Relaxed structures: Ti2NbN3

In Ti2NbN3, one N atom in 12 (next to 6 Ti) was replaced by C, O or S. All runs used one cell of 24 atoms, in which the atoms and the lattice relaxed.

C substituting for N (next to 6 Ti) in Ti2NbN3 (P-3m1), 1 in 12, relaxed in PBE (Quantum ESPRESSO):
{"group": "P-3m1", "cell": {"a": 6.078, "c": 7.54}, "sites": [["C", "1a", 0, 0, 0], ["N", "2d", "1/3", "2/3", 0.3223], ["N", "3e", 0, 0.5, 0], ["N", "6i", 0.1669, 0.3339, 0.678], ["Nb", "1b", 0, 0, 0.5], ["Nb", "3f", 0, 0.5, 0.5], ["Ti", "2d", "1/3", "2/3", 0.836], ["Ti", "6i", 0.1651, 0.3301, 0.1626]]}

O substituting for N (next to 6 Ti) in Ti2NbN3 (P-3m1), 1 in 12, relaxed in PBE (Quantum ESPRESSO):
{"group": "P-3m1", "cell": {"a": 6.084, "c": 7.519}, "sites": [["N", "2d", "1/3", "2/3", 0.3269], ["N", "3e", 0, 0.5, 0], ["N", "6i", 0.1657, 0.3314, 0.6812], ["Nb", "1b", 0, 0, 0.5], ["Nb", "3f", 0, 0.5, 0.5], ["O", "1a", 0, 0, 0], ["Ti", "2d", "1/3", "2/3", 0.8366], ["Ti", "6i", 0.1748, 0.3495, 0.1671]]}

S substituting for N (next to 6 Ti) in Ti2NbN3 (P-3m1), 1 in 12, relaxed in PBE (Quantum ESPRESSO):
{"group": "P-3m1", "cell": {"a": 6.177, "c": 7.599}, "sites": [["N", "2d", "1/3", "2/3", 0.342], ["N", "3e", 0, 0.5, 0], ["N", "6i", 0.1667, 0.3335, 0.6779], ["Nb", "1b", 0, 0, 0.5], ["Nb", "3f", 0, 0.5, 0.5], ["S", "1a", 0, 0, 0], ["Ti", "2d", "1/3", "2/3", 0.8356], ["Ti", "6i", 0.1832, 0.3664, 0.1764]]}
